Relaxed structures: Y3Ni

Films of Y3Ni were cut with (001), (100) or (110) faces. Each has the bulk's composition, and bare surfaces. The in-plane lattice was held at the bulk's, and all atoms relaxed.

Y3Ni (Pnma), relaxed in PBEsol (Quantum ESPRESSO):
{"group": "Pnma", "cell": {"a": 6.773, "b": 9.468, "c": 6.268}, "sites": [["Ni", "4c", 0.1093, 0.75, 0.447], ["Y", "4c", 0.0341, 0.25, 0.1395], ["Y", "8d", 0.1775, 0.0666, 0.6784]]}

The (001) surface of Y3Ni (Pnma), 9.4 Å film, relaxed in PBEsol (Quantum ESPRESSO):
24
Lattice="6.7727 0 0 0 9.4678 0 0 0 21.7375" pbc="T T F"
Y 3.537 2.367 7.239
Y 5.547 5.357 7.241
Y 5.547 8.845 7.241
Ni 0.604 7.101 7.325
Y 2.24 5.304 8.275
Y 2.24 8.897 8.275
Y 0.191 2.367 8.567
Ni 4.205 7.101 9
Ni 2.604 2.367 9.66
Y 6.611 7.101 10.105
Y 4.631 0.626 10.364
Y 4.631 4.108 10.364
Y 1.245 0.626 11.374
Y 1.245 4.108 11.374
Y 3.224 7.101 11.633
Ni 5.99 2.367 12.078
Ni 0.819 7.101 12.737
Y 3.577 2.367 13.171
Y 5.626 5.304 13.463
Y 5.626 8.897 13.463
Ni 3.99 7.101 14.412
Y 0.15 2.367 14.498
Y 2.161 5.357 14.496
Y 2.161 8.845 14.496

The (100) surface of Y3Ni (Pnma), 10.2 Å film, relaxed in PBEsol (Quantum ESPRESSO):
24
Lattice="9.4678 0 0 0 6.2678 0 0 0 22.1777" pbc="T T F"
Y 0.228 5.605 6.653
Y 4.506 5.605 6.653
Y 2.367 2.233 7.559
Y 7.101 3.419 7.759
Ni 7.101 5.938 8.012
Ni 2.367 5.906 8.276
Y 5.291 1.151 9.268
Y 8.911 1.151 9.268
Y 0.583 4.271 9.668
Y 4.151 4.271 9.668
Ni 7.101 2.786 10.45
Y 2.367 0.919 10.994
Y 7.101 5.349 11.184
Ni 2.367 3.482 11.728
Y 5.317 1.996 12.51
Y 8.885 1.996 12.51
Y 0.557 5.116 12.91
Y 4.177 5.116 12.91
Ni 7.101 0.362 13.902
Ni 2.367 0.329 14.165
Y 2.367 2.849 14.418
Y 7.101 4.035 14.619
Y 4.962 0.663 15.524
Y 9.24 0.663 15.524

The (110) surface of Y3Ni (Pnma), 8.3 Å film, relaxed in PBEsol (Quantum ESPRESSO):
24
Lattice="6.2678 0 0 0 11.6408 0 0 0 20.0413" pbc="T T F"
Y 1.299 4.415 6.695
Y 5.278 1.791 7.092
Y 2.192 7.885 7.085
Y 2.108 0.2 7.344
Y 5.309 9.881 7.283
Y 4.309 5.293 7.846
Ni 3.07 2.744 7.856
Ni 6.079 7.474 7.988
Ni 0.162 0.121 9.06
Y 1.317 2.518 9.73
Y 0.927 5.86 9.805
Y 1.216 9.403 9.981
Y 4.35 7.967 10.061
Y 4.061 11.509 10.236
Y 4.451 3.211 10.311
Ni 3.296 5.608 10.981
Ni 2.945 9.895 12.053
Y 1.175 0.435 12.195
Ni 6.204 2.985 12.185
Y 5.241 5.529 12.698
Y 2.175 7.489 12.758
Y 2.144 3.938 12.949
Y 5.326 9.485 12.956
Y 4.433 1.314 13.346
